Tetragonal BaMg2Ag3 from first principles

This crystal was derived from CaMg2Au3 (P4/mmm) by replacing Ca by Ba, then replacing Au by Ag.

The geometry is from r2SCAN (our DFT code, 500 eV cutoff) under symmetry constraints. Values from the hybrid HSE06 (our DFT code) and PBEsol (our DFT code) follow a separate relaxation.

Computing times, on virtual CPUs of a shared AMD EPYC server
Method | k-points | One run
r2SCAN (our DFT code) | 11×11×4 | 39 s on 1 CPU
r2SCAN (VASP) | 11×11×4 | not given
PBEsol (our DFT code) | 11×11×4 | 32 s on 1 CPU
r2SCAN+rVV10 (our DFT code) | 11×11×4 | 28 s on 1 CPU
MVS (VASP) | 11×11×4 | not given
HSE06 (our DFT code) | 9×9×3 | 36 s on 4 CPUs
One run is the wall time to compute the 6-atom cell from scratch, at fixed geometry with those k-points, plus any analysis of its bands, orbitals and charges, which differs between methods.

A machine-learned potential finds that this structure, once disturbed, distorts and gains at least 6 meV per atom. HSE06 tends to make a metal's bands too wide and its moments too large, so a GGA is often nearer to measurement. The density of states is a broadened average over interpolated bands, and can be 20% or more from the value at the Fermi level itself.

The crystal is tetragonal (P4/mmm). Its primitive cell in fractional coordinates:
a, b, c = 3.471, 3.471, 11.129 Å; α, β, γ = 90°, 90°, 90°
Mg 0 0 0.3563
Mg 0 0 0.6437
Ba 0 0 0
Ag 0.5 0.5 0.5
Ag 0.5 0.5 0.2271
Ag 0.5 0.5 0.7729

Property | Method and value
Formation energy (eV/atom) | r2SCAN gives −0.133, HSE06 gives −0.137, PBEsol gives −0.171
Volume per atom (Å³) | r2SCAN gives 22.35, HSE06 gives 23.27, PBEsol gives 21.60
Bulk modulus (GPa) | PBEsol gives 49
Density of states at E_F (states/eV per atom) | r2SCAN gives 0.41, HSE06 gives 0.42, PBEsol gives 0.43
Shear modulus (GPa) | PBEsol gives 20
Highest phonon at Γ (cm⁻¹) | HSE06 gives 205, PBEsol gives 225

It has no band gap in r2SCAN. It has none in HSE06 either. With 15×15×5 k-points in place of 11×11×4, r2SCAN gives a density of states at E_F of 0.45 states/eV per atom.

At 0 K, PBEsol finds no imaginary vibration at the zone centre, though the machine-learned potential PET-OMat-S finds it unstable, with imaginary vibration in a supercell of 24 atoms (down to 31i cm⁻¹).